CaCuHfO4 (I4mm)

This crystal was built from CaCuZrO4 (I4mm; itself made from Gd2CuO4 by substitution) by replacing Zr by Hf.

We optimised the atoms and lattice with plane-wave PBEsol in GPAW, keeping the symmetry. For comparison we relaxed it with the machine-learned potential SevenNet-l3i5.

Computing times, on virtual CPUs of a shared server
Method | k-points | One run
PBEsol (GPAW) | 9×9×9 | 2.2 min on 8 CPUs
r2SCAN (VASP) | 9×9×9 | not given
SevenNet-l3i5 | n/a | under 1 s on 1 CPU
One run is the wall time to compute the 7-atom cell from scratch, at fixed geometry with those k-points, plus any analysis of its bands, orbitals and charges, which differs between methods.

A machine-learned potential finds that this structure, once disturbed, distorts and gains at least 82 meV per atom. The density of states is a broadened average over interpolated bands, and can be 20% or more from the value at the Fermi level itself. The orbitals' densities at the program's own Fermi level add up to more than the PBEsol density of states. Two such values in three are over 10% too low, and some by half.

data_CaCuHfO4
_symmetry_space_group_name_H-M 'I4mm'
_symmetry_Int_Tables_number 107
_cell_length_a 3.741
_cell_length_b 3.741
_cell_length_c 11.432
_cell_angle_alpha 90
_cell_angle_beta 90
_cell_angle_gamma 90
loop_
_atom_site_label
_atom_site_fract_x
_atom_site_fract_y
_atom_site_fract_z
O1 0 0.5 0.489
O2 0 0.5 0.264
Ca1 0 0 0.6489
Cu1 0 0 0.9984
Hf1 0 0 0.3468

At 0 K, SevenNet-l3i5 finds it unstable, with imaginary vibration at the zone centre (down to 57i cm⁻¹).

Property | Method and value
Formation energy (eV/atom) | PBEsol gives −2.453, SevenNet-l3i5 gives −2.422
Volume per atom (Å³) | PBEsol gives 11.43, SevenNet-l3i5 gives 11.76
Density of states at E_F (states/eV per atom) | PBEsol gives 0.10

It has no band gap in PBEsol, and the states at the Fermi level are mainly Cu d and O p.